Relaxed structures: GaAlP2

Shear strain was applied to GaAlP2 between [1-100] and [0001]. The strain is the decrease of the right angle between them, in hundredths of a radian. Only the atoms relaxed in the strained cells.

GaAlP2 (P3m1), relaxed in r2SCAN (VASP):
{"group": "P3m1", "cell": {"a": 3.852, "c": 6.344}, "sites": [["Al", "1b", "1/3", "2/3", 0.9996], ["Ga", "1c", "2/3", "1/3", 0.5012], ["P", "1b", "1/3", "2/3", 0.3743], ["P", "1c", "2/3", "1/3", 0.8749]]}

GaAlP2 (P3m1), +1.2% shear strain between [1-100] and [0001], relaxed in r2SCAN (VASP):
{"group": "Cm", "cell": {"a": 6.671, "b": 3.852, "c": 6.345, "beta": 90.69}, "sites": [["Al", "2a", 0.1671, 0.5, 0.9996], ["Ga", "2a", 0.3338, 0, 0.5012], ["P", "2a", 0.1662, 0.5, 0.3743], ["P", "2a", 0.3329, 0, 0.8749]]}

GaAlP2 (P3m1), +1.2% shear strain between [1-100] and [0001], relaxed in PBEsol (VASP):
{"group": "Cm", "cell": {"a": 6.662, "b": 3.846, "c": 6.333, "beta": 90.69}, "sites": [["Al", "2a", 0.1672, 0.5, 0.9997], ["Ga", "2a", 0.3338, 0, 0.501], ["P", "2a", 0.1661, 0.5, 0.375], ["P", "2a", 0.3329, 0, 0.8743]]}

GaAlP2 (P3m1), +2.4% shear strain between [1-100] and [0001], relaxed in r2SCAN (VASP):
{"group": "Cm", "cell": {"a": 6.672, "b": 3.852, "c": 6.345, "beta": 91.38}, "sites": [["Al", "2a", 0.1675, 0.5, 0.9996], ["Ga", "2a", 0.3343, 0, 0.5013], ["P", "2a", 0.1658, 0.5, 0.3742], ["P", "2a", 0.3324, 0, 0.8749]]}

GaAlP2 (P3m1), +2.4% shear strain between [1-100] and [0001], relaxed in PBEsol (VASP):
{"group": "Cm", "cell": {"a": 6.663, "b": 3.846, "c": 6.333, "beta": 91.38}, "sites": [["Al", "2a", 0.1676, 0.5, 0.9997], ["Ga", "2a", 0.3343, 0, 0.501], ["P", "2a", 0.1657, 0.5, 0.375], ["P", "2a", 0.3324, 0, 0.8743]]}

GaAlP2 (P3m1), +3.6% shear strain between [1-100] and [0001], relaxed in r2SCAN (VASP):
{"group": "Cm", "cell": {"a": 6.672, "b": 3.852, "c": 6.346, "beta": 92.06}, "sites": [["Al", "2a", 0.1677, 0.5, 0.9996], ["Ga", "2a", 0.335, 0, 0.5013], ["P", "2a", 0.1656, 0.5, 0.3742], ["P", "2a", 0.3317, 0, 0.8749]]}

GaAlP2 (P3m1), +3.6% shear strain between [1-100] and [0001], relaxed in PBEsol (VASP):
{"group": "Cm", "cell": {"a": 6.663, "b": 3.846, "c": 6.334, "beta": 92.06}, "sites": [["Al", "2a", 0.168, 0.5, 0.9997], ["Ga", "2a", 0.3348, 0, 0.5011], ["P", "2a", 0.1653, 0.5, 0.375], ["P", "2a", 0.3318, 0, 0.8742]]}
